Computed properties of Ag12CuAu (Cmmm)

This crystal was built from Ag6Cu (I4/mmm) by replacing 50% of the Cu by Au in an ordered pattern.

How was it computed?
VASP relaxed the cell in r2SCAN, with PBE PAW potentials (Cu, Ag, Au), a 500 eV cutoff, Gaussian smearing of 0.1 eV. A copy was also relaxed with PBEsol (VASP) and the machine-learned potential PET-OMat-S.

Computing times, on virtual CPUs of a shared Intel Xeon server
Method | k-points | One run
r2SCAN (VASP) | 7×7×7 | not given
r2SCAN (GPAW) | 7×7×7 | 44 min on 8 CPUs
PBEsol (VASP) | 7×7×7 | not given
PET-OMat-S | n/a | under 1 s on 1 CPU
One run is the wall time to compute the 14-atom cell from scratch, at fixed geometry with those k-points, plus any analysis of its bands, orbitals and charges, which differs between methods.

The density of states is a broadened average over interpolated bands, and can be 20% or more from the value at the Fermi level itself. The k-mesh alone can make changes of about 3% in the density of states, so its trend here is hardly resolved.

Where are the atoms?
The crystal is orthorhombic, Cmmm (No. 65), with a = 4.072 Å, b = 28.561 Å, c = 4.076 Å. Its sites are Au 2a (0, 0, 0); Cu 2c (0, 1/2, 1/2); Ag 4i (0, 0.1412, 0), 4j (0, 0.3587, 1/2), 4i (0, 0.2862, 0), 4j (0, 0.2137, 1/2), 4i (0, 0.4314, 0), 4j (0, 0.0685, 1/2).

What does the calculation predict?
Method | Formation energy (eV/atom) | Volume per atom (Å³) | Bulk modulus (GPa) | Density of states within 0.4 eV of E_F (states/eV per atom)
r2SCAN | 0.004 | 16.93 | n/a | 0.25
PBEsol | 0.004 | 16.28 | n/a | 0.26
PET-OMat-S | 0.002 | 17.42 | 92 | n/a

It has no band gap in r2SCAN, and the states at the Fermi level are mainly Ag p and Ag d.

What is known of its stability?
At 0 K, PET-OMat-S finds no imaginary vibration in a supercell of 56 atoms.